Crystal record: Ni4AgAuSn2 (R3m)

Ni4AgAuSn2 was modelled from Ni4AgCuSn2 (R3m; itself made from Ni3Sn by substitution) by replacing Cu by Au.

How was it computed?
VASP relaxed the cell in PBEsol, with PBE PAW potentials (Ni, Ag, Sn_d, Au), a 500 eV cutoff, Gaussian smearing of 0.1 eV. A copy was also relaxed with the machine-learned potential PET-OMat-S.

Computing times, on virtual CPUs of a shared Intel Xeon server
Method | k-points | One run
PBEsol (VASP) | 9×9×9 | 2.3 min on 2 CPUs
r2SCAN (VASP) | 9×9×9 | 3.5 min on 6 CPUs
PET-OMat-S | n/a | under 1 s on 1 CPU
One run is the wall time to compute the 8-atom cell from scratch, at fixed geometry with those k-points, plus any analysis of its bands, orbitals and charges, which differs between methods.

A machine-learned potential finds that this structure, once disturbed, distorts and gains at least 104 meV per atom. The properties listed below are for a state with no moment on Ni. The density of states is a broadened average over interpolated bands, and can be 20% or more from the value at the Fermi level itself.

What does the calculation predict?
Method | Formation energy (eV/atom) | Volume per atom (Å³) | Density of states at E_F (states/eV per atom)
PBEsol | 0.025 | 14.47 | 0.58
PET-OMat-S | 0.059 | 15.09 | n/a

It has no band gap in PBEsol, and the states at the Fermi level are mainly Ni d.

What is known of its stability?
At 0 K, PET-OMat-S finds a vibration that is very soft or unstable. In PBEsol it is unstable against its elements.

Where are the atoms?
data_Ni4AgAuSn2
_symmetry_space_group_name_H-M 'R3m'
_symmetry_Int_Tables_number 160
_cell_length_a 4.34
_cell_length_b 4.34
_cell_length_c 21.288
_cell_angle_alpha 90
_cell_angle_beta 90
_cell_angle_gamma 120
loop_
_atom_site_label
_atom_site_fract_x
_atom_site_fract_y
_atom_site_fract_z
Ni1 0 0 0.2503
Ni2 0 0 0.8736
Ni3 0 0 0.7495
Ni4 0 0 0.3763
Au1 0 0 0.6248
Ag1 0 0 0.1253
Sn1 0 0 0.0006
Sn2 0 0 0.4996